Relaxed structures: BaTlAs

In BaTlAs, one Tl atom in 9 was replaced by Zn, Cd or Pt. All runs used one cell of 27 atoms, in which the atoms and the lattice relaxed.

BaTlAs (P3m1), relaxed in PBEsol:
{"group": "P3m1", "cell": {"a": 4.58, "c": 5.323}, "sites": [["As", "1b", "1/3", "2/3", 0.6707], ["Ba", "1a", 0, 0, 0.0058], ["Tl", "1c", "2/3", "1/3", 0.4358]]}

Zn substituting for Tl in BaTlAs (P3m1), 1 in 9, relaxed in r2SCAN:
{"group": "R3m", "cell": {"a": 13.84, "c": 16.143}, "sites": [["As", "9b", 0.1061, 0.2122, 0.5698], ["As", "9b", 0.1103, 0.2207, 0.8813], ["As", "9b", 0.1104, 0.2208, 0.2227], ["Ba", "9b", 0.2186, 0.1093, 0.7652], ["Ba", "9b", 0.2197, 0.1099, 0.4497], ["Ba", "9b", 0.2208, 0.1104, 0.1076], ["Tl", "3a", 0, 0, 0.3017], ["Tl", "3a", 0, 0, 0.9608], ["Tl", "18c", 0.0074, 0.3337, 0.9669], ["Zn", "3a", 0, 0, 0.6105]]}

Zn substituting for Tl in BaTlAs (P3m1), 1 in 9, relaxed in PBEsol:
{"group": "R3m", "cell": {"a": 13.688, "c": 15.774}, "sites": [["As", "9b", 0.1062, 0.2124, 0.5677], ["As", "9b", 0.1105, 0.2209, 0.8829], ["As", "9b", 0.1108, 0.2216, 0.2236], ["Ba", "9b", 0.2188, 0.1094, 0.7665], ["Ba", "9b", 0.2205, 0.1102, 0.1081], ["Ba", "9b", 0.2206, 0.1103, 0.4468], ["Tl", "3a", 0, 0, 0.3019], ["Tl", "3a", 0, 0, 0.9621], ["Tl", "18c", 0.0006, 0.3386, 0.6339], ["Zn", "3a", 0, 0, 0.6089]]}

Cd substituting for Tl in BaTlAs (P3m1), 1 in 9, spin-polarized, relaxed in r2SCAN:
{"group": "R3m", "cell": {"a": 13.905, "c": 16.199}, "sites": [["As", "9b", 0.1107, 0.2214, 0.2187], ["As", "9b", 0.1109, 0.2217, 0.5565], ["As", "9b", 0.111, 0.222, 0.8924], ["Ba", "9b", 0.2202, 0.1101, 0.1051], ["Ba", "9b", 0.2211, 0.1106, 0.4436], ["Ba", "9b", 0.2219, 0.4437, 0.4456], ["Cd", "3a", 0, 0, 0.9447], ["Tl", "3a", 0, 0, 0.2977], ["Tl", "3a", 0, 0, 0.6351], ["Tl", "18c", 0.0012, 0.3369, 0.9667]]}

Cd substituting for Tl in BaTlAs (P3m1), 1 in 9, spin-polarized, relaxed in PBEsol:
{"group": "R3m", "cell": {"a": 13.746, "c": 15.809}, "sites": [["As", "9b", 0.1107, 0.2215, 0.8856], ["As", "9b", 0.1109, 0.2219, 0.2241], ["As", "9b", 0.1111, 0.2222, 0.559], ["Ba", "9b", 0.2203, 0.1101, 0.7709], ["Ba", "9b", 0.2208, 0.1104, 0.1099], ["Ba", "9b", 0.2217, 0.4435, 0.1112], ["Cd", "3a", 0, 0, 0.6123], ["Tl", "3a", 0, 0, 0.3024], ["Tl", "3a", 0, 0, 0.9643], ["Tl", "18c", 0.0017, 0.3368, 0.6337]]}

Pt substituting for Tl in BaTlAs (P3m1), 1 in 9, relaxed in r2SCAN:
{"group": "R3m", "cell": {"a": 13.841, "c": 15.989}, "sites": [["As", "9b", 0.1062, 0.2125, 0.9156], ["As", "9b", 0.1087, 0.2174, 0.2077], ["As", "9b", 0.1104, 0.2208, 0.5602], ["Ba", "9b", 0.2149, 0.1074, 0.7914], ["Ba", "9b", 0.2151, 0.1075, 0.0838], ["Ba", "9b", 0.2191, 0.1096, 0.4409], ["Pt", "3a", 0, 0, 0.9326], ["Tl", "3a", 0, 0, 0.2906], ["Tl", "3a", 0, 0, 0.6375], ["Tl", "18c", 0.0033, 0.3511, 0.9672]]}

Pt substituting for Tl in BaTlAs (P3m1), 1 in 9, relaxed in PBEsol:
{"group": "R3m", "cell": {"a": 13.731, "c": 15.511}, "sites": [["As", "9b", 0.106, 0.212, 0.9132], ["As", "9b", 0.1091, 0.2183, 0.2112], ["As", "9b", 0.1108, 0.2216, 0.5597], ["Ba", "9b", 0.215, 0.1075, 0.0871], ["Ba", "9b", 0.2156, 0.1078, 0.7875], ["Ba", "9b", 0.2194, 0.1097, 0.4406], ["Pt", "3a", 0, 0, 0.9321], ["Tl", "3a", 0, 0, 0.2928], ["Tl", "3a", 0, 0, 0.6362], ["Tl", "18c", 0.0031, 0.3468, 0.9673]]}
